Cubic ZrIr4Al from first principles

ZrIr4Al was built from ZrIr4In (F-43m; itself made from TmNi4In by substitution) by replacing In by Ga, then replacing Ga by Al.

The geometry is from LDA (Quantum ESPRESSO, 50 Ry cutoff) under symmetry constraints. Values from the machine-learned potential SevenNet-l3i5 follow a separate relaxation.

Computing times, on virtual CPUs of a shared server
Method | k-points | One run
LDA (Quantum ESPRESSO) | 9×9×9 | 1.9 min on 2 CPUs
SevenNet-l3i5 | n/a | under 1 s on 1 CPU
One run is the wall time to compute the 6-atom cell from scratch, at fixed geometry with those k-points, plus any analysis of its bands, orbitals and charges, which differs between methods.

A machine-learned potential finds that this structure, once disturbed, distorts and gains at least 153 meV per atom. The density of states is a broadened average over interpolated bands, and can be 20% or more from the value at the Fermi level itself.

The crystal is cubic (F-43m). Its primitive cell in JSON:
{"lattice_angstrom": [[0.0, 3.6198, 3.6198], [3.6198, 0.0, 3.6198], [3.6198, 3.6198, 0.0]], "species": ["Zr", "Al", "Ir", "Ir", "Ir", "Ir"], "fractional": [[0.25, 0.25, 0.25], [0.5, 0.5, 0.5], [0.8743, 0.8743, 0.377], [0.377, 0.8743, 0.8743], [0.8743, 0.8743, 0.8743], [0.8743, 0.377, 0.8743]]}

At 0 K, SevenNet-l3i5 finds it unstable, with imaginary vibration at the zone centre (down to 53i cm⁻¹).

Property | Method and value
Formation energy (eV/atom) | LDA gives −0.366, SevenNet-l3i5 gives −0.454
Volume per atom (Å³) | LDA gives 15.81, SevenNet-l3i5 gives 16.71
Bulk modulus (GPa) | SevenNet-l3i5 gives 268
Density of states at E_F (states/eV per atom) | LDA gives 0.74

It has no band gap in LDA, and the states at the Fermi level are mainly Ir d.